Relaxed structures: HfNbCSn

The outermost plane of Sn on both faces of a (10-10) film of HfNbCSn was replaced by Al, Ge or Pb. The film has 24 atoms in its cell. They relaxed, at the in-plane lattice that an earlier step gave it.

A (10-10) film of HfNbCSn, about 8 Å thick, relaxed in PBEsol:
24
Lattice="3.2336 0 0 0 14.2441 0 0 0 20.4679" pbc="T T F"
Sn 0 11.694 6.508
Nb 0 2.547 6.723
Hf 0 7.122 6.664
C 1.617 1.322 7.299
C 1.617 8.297 7.496
Hf 0 0.054 8.165
Sn 0 4.792 8.266
Nb 0 9.413 8.442
Sn 1.617 11.804 9.155
Nb 1.617 2.471 9.294
Hf 1.617 7.057 9.471
C 0 1.204 10.111
C 0 8.326 10.357
Hf 1.617 14.179 10.997
Nb 1.617 9.593 11.174
Sn 1.617 4.682 11.313
Nb 0 2.291 12.026
Sn 0 11.914 12.202
Hf 0 7.176 12.303
C 1.617 1.175 12.971
C 1.617 8.444 13.169
Nb 0 9.669 13.745
Hf 0 0 13.804
Sn 0 4.572 13.96

A (10-10) film of HfNbCSn, about 8 Å thick, relaxed in r2SCAN:
24
Lattice="3.2336 0 0 0 14.2441 0 0 0 20.4679" pbc="T T F"
Sn 0 11.699 6.474
Hf 0 7.121 6.602
Nb 0 2.555 6.675
C 1.617 1.325 7.263
C 1.617 8.275 7.467
Hf 0 0.057 8.129
Sn 0 4.803 8.226
Nb 0 9.406 8.411
Sn 1.617 11.806 9.127
Nb 1.617 2.481 9.284
Hf 1.617 7.05 9.467
C 0 1.2 10.108
C 0 8.322 10.36
Hf 1.617 14.172 11.001
Nb 1.617 9.603 11.184
Sn 1.617 4.684 11.341
Nb 0 2.284 12.057
Sn 0 11.925 12.241
Hf 0 7.179 12.339
C 1.617 1.152 13.001
C 1.617 8.447 13.205
Nb 0 9.677 13.793
Hf 0 -0.001 13.866
Sn 0 4.577 13.993

A (10-10) film of HfNbCSn, about 8 Å thick, with Al for the outermost Sn, relaxed in PBEsol:
24
Lattice="3.2336 0 0 0 14.2441 0 0 0 20.4502" pbc="T T F"
Hf 0 7.157 6.642
Al 0 11.663 6.647
Nb 0 2.515 6.721
C 1.617 1.294 7.302
C 1.617 8.324 7.487
Hf 0 0.029 8.181
Sn 0 4.798 8.197
Nb 0 9.452 8.435
Sn 1.617 11.811 9.16
Nb 1.617 2.46 9.285
Hf 1.617 7.071 9.437
C 0 1.205 10.109
C 0 8.327 10.341
Hf 1.617 14.193 11.013
Nb 1.617 9.582 11.165
Sn 1.617 4.689 11.29
Nb 0 2.33 12.016
Hf 0 7.151 12.27
Sn 0 11.92 12.253
C 1.617 1.202 12.963
C 1.617 8.416 13.148
Nb 0 9.637 13.729
Hf 0 0.035 13.808
Al 0 4.541 13.803

A (10-10) film of HfNbCSn, about 8 Å thick, with Al for the outermost Sn, relaxed in r2SCAN:
24
Lattice="3.2336 0 0 0 14.2441 0 0 0 20.4502" pbc="T T F"
Hf 0 7.145 6.579
Al 0 11.66 6.607
Nb 0 2.535 6.672
C 1.617 1.308 7.265
C 1.617 8.289 7.458
Hf 0 0.037 8.135
Sn 0 4.807 8.175
Nb 0 9.443 8.398
Sn 1.617 11.815 9.116
Nb 1.617 2.473 9.278
Hf 1.617 7.064 9.441
C 0 1.202 10.104
C 0 8.324 10.346
Hf 1.617 14.186 11.009
Nb 1.617 9.595 11.172
Sn 1.617 4.693 11.334
Nb 0 2.321 12.052
Hf 0 7.159 12.315
Sn 0 11.929 12.275
C 1.617 1.167 12.992
C 1.617 8.43 13.185
Al 0 4.538 13.843
Nb 0 9.657 13.779
Hf 0 0.023 13.871

A (10-10) film of HfNbCSn, about 8 Å thick, with Ge for the outermost Sn, relaxed in PBEsol:
24
Lattice="3.2336 0 0 0 14.2441 0 0 0 20.4502" pbc="T T F"
Hf 0 7.139 6.621
Nb 0 2.502 6.718
Ge 0 11.726 6.917
C 1.617 1.289 7.309
C 1.617 8.316 7.463
Hf 0 0.014 8.172
Sn 0 4.793 8.176
Nb 0 9.458 8.388
Sn 1.617 11.814 9.238
Nb 1.617 2.448 9.303
Hf 1.617 7.078 9.425
C 0 1.201 10.127
C 0 8.323 10.323
Hf 1.617 14.2 11.025
Nb 1.617 9.571 11.147
Sn 1.617 4.692 11.213
Nb 0 2.335 12.062
Hf 0 7.136 12.278
Sn 0 11.915 12.275
C 1.617 1.194 12.987
C 1.617 8.411 13.142
Ge 0 4.604 13.534
Nb 0 9.624 13.733
Hf 0 0.017 13.829

A (10-10) film of HfNbCSn, about 8 Å thick, with Ge for the outermost Sn, relaxed in r2SCAN:
24
Lattice="3.2336 0 0 0 14.2441 0 0 0 20.4502" pbc="T T F"
Hf 0 7.136 6.555
Nb 0 2.507 6.669
Ge 0 11.73 6.894
C 1.617 1.29 7.272
C 1.617 8.294 7.425
Hf 0 0.019 8.141
Sn 0 4.801 8.137
Nb 0 9.451 8.347
Sn 1.617 11.818 9.211
Nb 1.617 2.459 9.295
Hf 1.617 7.073 9.418
C 0 1.199 10.129
C 0 8.321 10.322
Hf 1.617 14.195 11.032
Sn 1.617 4.696 11.239
Nb 1.617 9.581 11.155
Nb 0 2.329 12.103
Hf 0 7.141 12.31
Sn 0 11.924 12.313
C 1.617 1.172 13.025
C 1.617 8.412 13.178
Ge 0 4.608 13.556
Nb 0 9.629 13.782
Hf 0 0.014 13.895

A (10-10) film of HfNbCSn, about 8 Å thick, with Pb for the outermost Sn, relaxed in PBEsol:
24
Lattice="3.2336 0 0 0 14.2441 0 0 0 20.4502" pbc="T T F"
Pb 0 11.678 6.331
Nb 0 2.557 6.718
Hf 0 7.122 6.671
C 1.617 1.324 7.281
C 1.617 8.3 7.495
Hf 0 0.066 8.158
Sn 0 4.794 8.281
Nb 0 9.399 8.458
Sn 1.617 11.801 9.1
Nb 1.617 2.481 9.273
Hf 1.617 7.05 9.474
C 0 1.206 10.094
C 0 8.328 10.356
Hf 1.617 14.172 10.977
Nb 1.617 9.603 11.177
Sn 1.617 4.679 11.35
Nb 0 2.277 11.992
Sn 0 11.916 12.169
Hf 0 7.188 12.292
C 1.617 1.178 12.955
C 1.617 8.446 13.169
Nb 0 9.679 13.732
Hf 0 0 13.779
Pb 0 4.556 14.119

A (10-10) film of HfNbCSn, about 8 Å thick, with Pb for the outermost Sn, relaxed in r2SCAN:
24
Lattice="3.2336 0 0 0 14.2441 0 0 0 20.4502" pbc="T T F"
Pb 0 11.682 6.286
Hf 0 7.13 6.618
Nb 0 2.561 6.668
C 1.617 1.32 7.242
C 1.617 8.286 7.47
Hf 0 0.065 8.125
Sn 0 4.806 8.236
Nb 0 9.393 8.441
Sn 1.617 11.801 9.075
Nb 1.617 2.49 9.253
Hf 1.617 7.043 9.471
C 0 1.202 10.086
C 0 8.324 10.364
Hf 1.617 14.165 10.979
Nb 1.617 9.613 11.197
Sn 1.617 4.679 11.375
Nb 0 2.27 12.009
Sn 0 11.928 12.214
Hf 0 7.187 12.326
C 1.617 1.164 12.98
C 1.617 8.442 13.208
Hf 0 0.008 13.833
Nb 0 9.683 13.782
Pb 0 4.56 14.164
